Relaxed structures: Sn2TiS3Se3

In Sn2TiS3Se3, every Sn atom was replaced by Si, Hf or Pb. Each began in the structure of Sn2TiS3Se3, and the atoms and the lattice relaxed within its symmetry.

Sn2TiS3Se3 (P3m1), relaxed in optPBE-vdW (VASP):
{"group": "P3m1", "cell": {"a": 3.722, "c": 18.471}, "sites": [["S", "1c", "2/3", "1/3", 0.2613], ["S", "1c", "2/3", "1/3", 0.5782], ["S", "1c", "2/3", "1/3", 0.92], ["Se", "1b", "1/3", "2/3", 0.0907], ["Se", "1b", "1/3", "2/3", 0.4118], ["Se", "1b", "1/3", "2/3", 0.7489], ["Sn", "1a", 0, 0, 0.0012], ["Sn", "1a", 0, 0, 0.6594], ["Ti", "1a", 0, 0, 0.3283]]}

Sn2TiS3Se3 (P3m1), relaxed in LDA (CP2K):
{"group": "P3m1", "cell": {"a": 3.623, "c": 17.235}, "sites": [["S", "1c", "2/3", "1/3", 0.2584], ["S", "1c", "2/3", "1/3", 0.5723], ["S", "1c", "2/3", "1/3", 0.9157], ["Se", "1b", "1/3", "2/3", 0.095], ["Se", "1b", "1/3", "2/3", 0.4176], ["Se", "1b", "1/3", "2/3", 0.7516], ["Sn", "1a", 0, 0, 0.0015], ["Sn", "1a", 0, 0, 0.6581], ["Ti", "1a", 0, 0, 0.3297]]}

Si2TiS3Se3 (P3m1), relaxed in rVV10 (our DFT code):
{"group": "P3m1", "cell": {"a": 3.459, "c": 17.895}, "sites": [["S", "1c", "2/3", "1/3", 0.2505], ["S", "1c", "2/3", "1/3", 0.5912], ["S", "1c", "2/3", "1/3", 0.9244], ["Se", "1b", "1/3", "2/3", 0.0794], ["Se", "1b", "1/3", "2/3", 0.419], ["Se", "1b", "1/3", "2/3", 0.7462], ["Si", "1a", 0, 0, 0.6645], ["Si", "1a", 0, 0, 0.9978], ["Ti", "1a", 0, 0, 0.3269]]}

Si2TiS3Se3 (P3m1), relaxed in optPBE-vdW (VASP):
{"group": "P3m1", "cell": {"a": 3.449, "c": 18.376}, "sites": [["S", "1c", "2/3", "1/3", 0.2525], ["S", "1c", "2/3", "1/3", 0.5933], ["S", "1c", "2/3", "1/3", 0.9268], ["Se", "1b", "1/3", "2/3", 0.0775], ["Se", "1b", "1/3", "2/3", 0.4163], ["Se", "1b", "1/3", "2/3", 0.7441], ["Si", "1a", 0, 0, 0.6646], ["Si", "1a", 0, 0, 0.998], ["Ti", "1a", 0, 0, 0.3269]]}

Hf2TiS3Se3 (P3m1), relaxed in r2SCAN+D3(BJ) (our DFT code):
{"group": "P3m1", "cell": {"a": 3.627, "c": 17.951}, "sites": [["Hf", "1a", 0, 0, 0.6601], ["Hf", "1a", 0, 0, 0.9994], ["S", "1c", "2/3", "1/3", 0.2573], ["S", "1c", "2/3", "1/3", 0.5814], ["S", "1c", "2/3", "1/3", 0.9207], ["Se", "1b", "1/3", "2/3", 0.0902], ["Se", "1b", "1/3", "2/3", 0.4127], ["Se", "1b", "1/3", "2/3", 0.7509], ["Ti", "1a", 0, 0, 0.3274]]}

Hf2TiS3Se3 (P3m1), relaxed in rVV10 (our DFT code):
{"group": "P3m1", "cell": {"a": 3.667, "c": 17.957}, "sites": [["Hf", "1a", 0, 0, 0.66], ["Hf", "1a", 0, 0, 0.9988], ["S", "1c", "2/3", "1/3", 0.2564], ["S", "1c", "2/3", "1/3", 0.5804], ["S", "1c", "2/3", "1/3", 0.9192], ["Se", "1b", "1/3", "2/3", 0.0915], ["Se", "1b", "1/3", "2/3", 0.4143], ["Se", "1b", "1/3", "2/3", 0.7527], ["Ti", "1a", 0, 0, 0.3267]]}

Hf2TiS3Se3 (P3m1), relaxed in optPBE-vdW (VASP):
{"group": "P3m1", "cell": {"a": 3.657, "c": 18.423}, "sites": [["Hf", "1a", 0, 0, 0.6605], ["Hf", "1a", 0, 0, 0.9989], ["S", "1c", "2/3", "1/3", 0.2581], ["S", "1c", "2/3", "1/3", 0.5831], ["S", "1c", "2/3", "1/3", 0.9216], ["Se", "1b", "1/3", "2/3", 0.0888], ["Se", "1b", "1/3", "2/3", 0.4119], ["Se", "1b", "1/3", "2/3", 0.7504], ["Ti", "1a", 0, 0, 0.3268]]}

Pb2TiS3Se3 (P3m1), unstable to distortion according to a learned potential, relaxed in rVV10 (our DFT code):
{"group": "P3m1", "cell": {"a": 3.844, "c": 17.355}, "sites": [["Pb", "1a", 0, 0, 0.6616], ["Pb", "1a", 0, 0, 0.9948], ["S", "1c", "2/3", "1/3", 0.2635], ["S", "1c", "2/3", "1/3", 0.5691], ["S", "1c", "2/3", "1/3", 0.8994], ["Se", "1b", "1/3", "2/3", 0.0975], ["Se", "1b", "1/3", "2/3", 0.4172], ["Se", "1b", "1/3", "2/3", 0.7665], ["Ti", "1a", 0, 0, 0.3304]]}

Pb2TiS3Se3 (P3m1), unstable to distortion according to a learned potential, relaxed in optPBE-vdW (VASP):
{"group": "P3m1", "cell": {"a": 3.813, "c": 18.212}, "sites": [["Pb", "1a", 0, 0, 0.6592], ["Pb", "1a", 0, 0, 0.9978], ["S", "1c", "2/3", "1/3", 0.2655], ["S", "1c", "2/3", "1/3", 0.5713], ["S", "1c", "2/3", "1/3", 0.9094], ["Se", "1b", "1/3", "2/3", 0.0956], ["Se", "1b", "1/3", "2/3", 0.4133], ["Se", "1b", "1/3", "2/3", 0.7574], ["Ti", "1a", 0, 0, 0.3305]]}

Pb2TiS3Se3 (P3m1), unstable to distortion according to a learned potential, relaxed in LDA (CP2K):
{"group": "P3m1", "cell": {"a": 3.708, "c": 16.686}, "sites": [["Pb", "1a", 0, 0, 0.6607], ["Pb", "1a", 0, 0, 0.9965], ["S", "1c", "2/3", "1/3", 0.2612], ["S", "1c", "2/3", "1/3", 0.5675], ["S", "1c", "2/3", "1/3", 0.9021], ["Se", "1b", "1/3", "2/3", 0.0975], ["Se", "1b", "1/3", "2/3", 0.4204], ["Se", "1b", "1/3", "2/3", 0.7626], ["Ti", "1a", 0, 0, 0.3315]]}

Pb2TiS3Se3 (P3m1), held on the lattice of Sn2TiS3Se3, relaxed in r2SCAN+D3(BJ) (our DFT code):
{"group": "P3m1", "cell": {"a": 3.665, "c": 18.092}, "sites": [["Pb", "1a", 0, 0, 0.0008], ["Pb", "1a", 0, 0, 0.6587], ["S", "1c", "2/3", "1/3", 0.2608], ["S", "1c", "2/3", "1/3", 0.5708], ["S", "1c", "2/3", "1/3", 0.9126], ["Se", "1b", "1/3", "2/3", 0.0978], ["Se", "1b", "1/3", "2/3", 0.413], ["Se", "1b", "1/3", "2/3", 0.7561], ["Ti", "1a", 0, 0, 0.3295]]}

Pb2TiS3Se3 (P3m1), held on the lattice of Sn2TiS3Se3, relaxed in rVV10 (our DFT code):
{"group": "P3m1", "cell": {"a": 3.738, "c": 17.915}, "sites": [["Pb", "1a", 0, 0, 0.6602], ["Pb", "1a", 0, 0, 0.9959], ["S", "1c", "2/3", "1/3", 0.2617], ["S", "1c", "2/3", "1/3", 0.5689], ["S", "1c", "2/3", "1/3", 0.9022], ["Se", "1b", "1/3", "2/3", 0.0992], ["Se", "1b", "1/3", "2/3", 0.4163], ["Se", "1b", "1/3", "2/3", 0.7655], ["Ti", "1a", 0, 0, 0.3301]]}

Pb2TiS3Se3 (P3m1), held on the lattice of Sn2TiS3Se3, relaxed in optPBE-vdW (VASP):
{"group": "P3m1", "cell": {"a": 3.723, "c": 18.508}, "sites": [["Pb", "1a", 0, 0, 0.6594], ["Pb", "1a", 0, 0, 0.998], ["S", "1c", "2/3", "1/3", 0.2631], ["S", "1c", "2/3", "1/3", 0.5716], ["S", "1c", "2/3", "1/3", 0.9094], ["Se", "1b", "1/3", "2/3", 0.0967], ["Se", "1b", "1/3", "2/3", 0.4131], ["Se", "1b", "1/3", "2/3", 0.7587], ["Ti", "1a", 0, 0, 0.3299]]}
